Relaxed structures: GaP

The amount of Si in GaP was varied, by putting it in place of one Ga atom in cells of 32, 16 and 8 atoms. In each cell the atoms and the lattice relaxed.

Si substituting for Ga in GaP (F-43m), 6.25% Si, relaxed in PBEsol (Quantum ESPRESSO):
{"group": "I-43m", "cell": {"a": 10.847}, "sites": [["Ga", "6b", 0, 0, 0.5], ["Ga", "24g", 0.0022, 0.2494, 0.7506], ["P", "8c", 0.1212, 0.1212, 0.1212], ["P", "24g", 0.1242, 0.374, 0.374], ["Si", "2a", 0, 0, 0]]}

Si substituting for Ga in GaP (F-43m), 12.5% Si, spin-polarized, relaxed in PBEsol (Quantum ESPRESSO):
{"group": "F-43m", "cell": {"a": 10.84}, "sites": [["Ga", "4b", 0, 0, 0.5], ["Ga", "24g", 0.002, 0.25, 0.75], ["P", "16e", 0.1226, 0.1226, 0.1226], ["P", "16e", 0.1247, 0.1247, 0.6247], ["Si", "4a", 0, 0, 0]]}

Si substituting for Ga in GaP (F-43m), 25% Si, spin-polarized, relaxed in PBEsol (Quantum ESPRESSO):
{"group": "P-43m", "cell": {"a": 5.402}, "sites": [["Ga", "3c", 0, 0.5, 0.5], ["P", "4e", 0.2448, 0.2448, 0.7552], ["Si", "1a", 0, 0, 0]]}
